Relaxed structures: Li5PSe

In Li5PSe, every Se atom was replaced by O or Te. Each began in the structure of Li5PSe, and the atoms and the lattice relaxed within its symmetry.

Li5PSe (P4/mmm), relaxed in PBEsol (VASP):
{"group": "P4/mmm", "cell": {"a": 4.13, "c": 6.109}, "sites": [["Li", "1a", 0, 0, 0], ["Li", "4i", 0, 0.5, 0.2609], ["P", "1c", 0.5, 0.5, 0], ["Se", "1b", 0, 0, 0.5]]}

Li5PSe (P4/mmm), relaxed in r2SCAN (GPAW):
{"group": "P4/mmm", "cell": {"a": 4.172, "c": 6.172}, "sites": [["Li", "1a", 0, 0, 0], ["Li", "4i", 0, 0.5, 0.2607], ["P", "1c", 0.5, 0.5, 0], ["Se", "1b", 0, 0, 0.5]]}

Li5PSe (P4/mmm), relaxed in OFR2 (VASP):
{"group": "P4/mmm", "cell": {"a": 4.103, "c": 6.12}, "sites": [["Li", "1a", 0, 0, 0], ["Li", "4i", 0, 0.5, 0.2634], ["P", "1c", 0.5, 0.5, 0], ["Se", "1b", 0, 0, 0.5]]}

Li5PSe (P4/mmm), relaxed in HSE12 (VASP):
{"group": "P4/mmm", "cell": {"a": 4.128, "c": 6.113}, "sites": [["Li", "1a", 0, 0, 0], ["Li", "4i", 0, 0.5, 0.2608], ["P", "1c", 0.5, 0.5, 0], ["Se", "1b", 0, 0, 0.5]]}

Li5PO (P4/mmm), relaxed in PBEsol (VASP):
{"group": "P4/mmm", "cell": {"a": 3.706, "c": 5.587}, "sites": [["Li", "1a", 0, 0, 0], ["Li", "4i", 0, 0.5, 0.2997], ["O", "1b", 0, 0, 0.5], ["P", "1c", 0.5, 0.5, 0]]}

Li5PO (P4/mmm), relaxed in OFR2 (VASP):
{"group": "P4/mmm", "cell": {"a": 3.689, "c": 5.608}, "sites": [["Li", "1a", 0, 0, 0], ["Li", "4i", 0, 0.5, 0.2975], ["O", "1b", 0, 0, 0.5], ["P", "1c", 0.5, 0.5, 0]]}

Li5PO (P4/mmm), relaxed in HSE12 (VASP):
{"group": "P4/mmm", "cell": {"a": 3.696, "c": 5.566}, "sites": [["Li", "1a", 0, 0, 0], ["Li", "4i", 0, 0.5, 0.3], ["O", "1b", 0, 0, 0.5], ["P", "1c", 0.5, 0.5, 0]]}

Li5PTe (P4/mmm), relaxed in PBEsol (VASP):
{"group": "P4/mmm", "cell": {"a": 4.266, "c": 6.436}, "sites": [["Li", "1a", 0, 0, 0], ["Li", "4i", 0, 0.5, 0.2438], ["P", "1c", 0.5, 0.5, 0], ["Te", "1b", 0, 0, 0.5]]}

Li5PTe (P4/mmm), relaxed in r2SCAN (GPAW):
{"group": "P4/mmm", "cell": {"a": 4.319, "c": 6.507}, "sites": [["Li", "1a", 0, 0, 0], ["Li", "4i", 0, 0.5, 0.244], ["P", "1c", 0.5, 0.5, 0], ["Te", "1b", 0, 0, 0.5]]}

Li5PTe (P4/mmm), relaxed in OFR2 (VASP):
{"group": "P4/mmm", "cell": {"a": 4.262, "c": 6.461}, "sites": [["Li", "1a", 0, 0, 0], ["Li", "4i", 0, 0.5, 0.2433], ["P", "1c", 0.5, 0.5, 0], ["Te", "1b", 0, 0, 0.5]]}

Li5PTe (P4/mmm), relaxed in HSE12 (VASP):
{"group": "P4/mmm", "cell": {"a": 4.271, "c": 6.45}, "sites": [["Li", "1a", 0, 0, 0], ["Li", "4i", 0, 0.5, 0.2438], ["P", "1c", 0.5, 0.5, 0], ["Te", "1b", 0, 0, 0.5]]}

Li5PTe (P4/mmm), held on the lattice of Li5PSe, relaxed in PBEsol (VASP):
{"group": "P4/mmm", "cell": {"a": 4.13, "c": 6.109}, "sites": [["Li", "1a", 0, 0, 0], ["Li", "4i", 0, 0.5, 0.2424], ["P", "1c", 0.5, 0.5, 0], ["Te", "1b", 0, 0, 0.5]]}

Li5PTe (P4/mmm), held on the lattice of Li5PSe, relaxed in LDA (GPAW):
{"group": "P4/mmm", "cell": {"a": 4.089, "c": 6.044}, "sites": [["Li", "1a", 0, 0, 0], ["Li", "4i", 0, 0.5, 0.2423], ["P", "1c", 0.5, 0.5, 0], ["Te", "1b", 0, 0, 0.5]]}

Li5PTe (P4/mmm), held on the lattice of Li5PSe, relaxed in OFR2 (VASP):
{"group": "P4/mmm", "cell": {"a": 4.103, "c": 6.118}, "sites": [["Li", "1a", 0, 0, 0], ["Li", "4i", 0, 0.5, 0.243], ["P", "1c", 0.5, 0.5, 0], ["Te", "1b", 0, 0, 0.5]]}

Li5PTe (P4/mmm), held on the lattice of Li5PSe, relaxed in HSE12 (VASP):
{"group": "P4/mmm", "cell": {"a": 4.128, "c": 6.114}, "sites": [["Li", "1a", 0, 0, 0], ["Li", "4i", 0, 0.5, 0.2423], ["P", "1c", 0.5, 0.5, 0], ["Te", "1b", 0, 0, 0.5]]}

Li5PTe (P4/mmm), held on the lattice of Li5PSe, relaxed in HSE06 (VASP):
{"group": "P4/mmm", "cell": {"a": 4.135, "c": 6.125}, "sites": [["Li", "1a", 0, 0, 0], ["Li", "4i", 0, 0.5, 0.2422], ["P", "1c", 0.5, 0.5, 0], ["Te", "1b", 0, 0, 0.5]]}
